Relaxed structures: Y5Zn

In Y5Zn, a fraction x of the Zn atoms was replaced by In. Every composition used one cell of 12 atoms with 2 of these sites, and the atoms and the lattice relaxed.

Y5Zn (P4/mmm), relaxed in r2SCAN+rVV10 (our DFT code):
{"group": "P4/mmm", "cell": {"a": 3.565, "c": 13.92}, "sites": [["Y", "1a", 0, 0, 0], ["Y", "2g", 0, 0, 0.3751], ["Y", "2h", 0.5, 0.5, 0.1835], ["Zn", "1d", 0.5, 0.5, 0.5]]}

Y5Zn (P4/mmm), relaxed in HSE06 (our DFT code):
{"group": "P4/mmm", "cell": {"a": 3.6, "c": 14.079}, "sites": [["Y", "1a", 0, 0, 0], ["Y", "2g", 0, 0, 0.3754], ["Y", "2h", 0.5, 0.5, 0.1823], ["Zn", "1d", 0.5, 0.5, 0.5]]}

Y5Zn (P4/mmm), relaxed in HISS (our DFT code):
{"group": "P4/mmm", "cell": {"a": 3.596, "c": 14.38}, "sites": [["Y", "1a", 0, 0, 0], ["Y", "2g", 0, 0, 0.3779], ["Y", "2h", 0.5, 0.5, 0.1844], ["Zn", "1d", 0.5, 0.5, 0.5]]}

Y5Zn (P4/mmm), relaxed in LDA (CP2K):
{"group": "P4/mmm", "cell": {"a": 3.469, "c": 13.328}, "sites": [["Y", "1a", 0, 0, 0], ["Y", "2g", 0, 0, 0.371], ["Y", "2h", 0.5, 0.5, 0.1831], ["Zn", "1d", 0.5, 0.5, 0.5]]}

Y10ZnIn (I4/mmm), relaxed in PBEsol (our DFT code):
{"group": "I4/mmm", "cell": {"a": 4.994, "c": 27.649}, "sites": [["In", "2b", 0, 0, 0.5], ["Y", "4d", 0, 0.5, 0.25], ["Y", "4e", 0, 0, 0.1604], ["Y", "4e", 0, 0, 0.3394], ["Y", "8g", 0, 0.5, 0.0692], ["Zn", "2a", 0, 0, 0]]}

Y10ZnIn (I4/mmm), relaxed in r2SCAN+rVV10 (our DFT code):
{"group": "I4/mmm", "cell": {"a": 5.082, "c": 28.16}, "sites": [["In", "2b", 0, 0, 0.5], ["Y", "4d", 0, 0.5, 0.25], ["Y", "4e", 0, 0, 0.16], ["Y", "4e", 0, 0, 0.3398], ["Y", "8g", 0, 0.5, 0.0673], ["Zn", "2a", 0, 0, 0]]}

Y10ZnIn (I4/mmm), relaxed in HSE06 (our DFT code):
{"group": "I4/mmm", "cell": {"a": 5.136, "c": 28.273}, "sites": [["In", "2b", 0, 0, 0.5], ["Y", "4d", 0, 0.5, 0.25], ["Y", "4e", 0, 0, 0.1603], ["Y", "4e", 0, 0, 0.3395], ["Y", "8g", 0, 0.5, 0.0667], ["Zn", "2a", 0, 0, 0]]}

Y10ZnIn (I4/mmm), relaxed in HISS (our DFT code):
{"group": "I4/mmm", "cell": {"a": 5.146, "c": 28.648}, "sites": [["In", "2b", 0, 0, 0.5], ["Y", "4d", 0, 0.5, 0.25], ["Y", "4e", 0, 0, 0.1595], ["Y", "4e", 0, 0, 0.3405], ["Y", "8g", 0, 0.5, 0.0652], ["Zn", "2a", 0, 0, 0]]}

Y10ZnIn (I4/mmm), relaxed in LDA (CP2K):
{"group": "I4/mmm", "cell": {"a": 4.931, "c": 27.161}, "sites": [["In", "2b", 0, 0, 0.5], ["Y", "4d", 0, 0.5, 0.25], ["Y", "4e", 0, 0, 0.1603], ["Y", "4e", 0, 0, 0.3396], ["Y", "8g", 0, 0.5, 0.0694], ["Zn", "2a", 0, 0, 0]]}

Y5In (P4/mmm), relaxed in r2SCAN (our DFT code):
{"group": "P4/mmm", "cell": {"a": 3.614, "c": 14.358}, "sites": [["In", "1d", 0.5, 0.5, 0.5], ["Y", "1a", 0, 0, 0], ["Y", "2g", 0, 0, 0.3577], ["Y", "2h", 0.5, 0.5, 0.1778]]}

Y5In (P4/mmm), relaxed in r2SCAN+rVV10 (our DFT code):
{"group": "P4/mmm", "cell": {"a": 3.596, "c": 14.298}, "sites": [["In", "1d", 0.5, 0.5, 0.5], ["Y", "1a", 0, 0, 0], ["Y", "2g", 0, 0, 0.3575], ["Y", "2h", 0.5, 0.5, 0.1777]]}

Y5In (P4/mmm), relaxed in HSE06 (our DFT code):
{"group": "P4/mmm", "cell": {"a": 3.628, "c": 14.339}, "sites": [["In", "1d", 0.5, 0.5, 0.5], ["Y", "1a", 0, 0, 0], ["Y", "2g", 0, 0, 0.3585], ["Y", "2h", 0.5, 0.5, 0.1781]]}

Y5In (P4/mmm), relaxed in LDA (CP2K):
{"group": "P4/mmm", "cell": {"a": 3.489, "c": 13.855}, "sites": [["In", "1d", 0.5, 0.5, 0.5], ["Y", "1a", 0, 0, 0], ["Y", "2g", 0, 0, 0.3541], ["Y", "2h", 0.5, 0.5, 0.1761]]}
